Relaxed structures: HgSe

In HgSe, every Se atom was replaced by S or Te. Each began in the structure of HgSe, and the atoms and the lattice relaxed within its symmetry.

HgSe (P3221), relaxed in PBE (Quantum ESPRESSO):
{"group": "P3_221", "cell": {"a": 4.577, "c": 9.969}, "sites": [["Hg", "3a", 0, 0.7401, "1/3"], ["Se", "3b", 0, 0.4766, "5/6"]]}

HgS (P3221), relaxed in PBE (Quantum ESPRESSO):
{"group": "P3_221", "cell": {"a": 4.477, "c": 9.764}, "sites": [["Hg", "3a", 0, 0.7708, "1/3"], ["S", "3b", 0, 0.4456, "5/6"]]}

HgTe (P3221), relaxed in PBE (Quantum ESPRESSO) (doubtful):
{"group": "P3_221", "cell": {"a": 4.725, "c": 10.391}, "sites": [["Hg", "3a", 0, 0.6782, "1/3"], ["Te", "3b", 0, 0.5172, "5/6"]]}

HgS (P3221), held on the lattice of HgSe, relaxed in PBE (Quantum ESPRESSO):
{"group": "P3_221", "cell": {"a": 4.577, "c": 9.973}, "sites": [["Hg", "3a", 0, 0.79, "1/3"], ["S", "3b", 0, 0.4257, "5/6"]]}
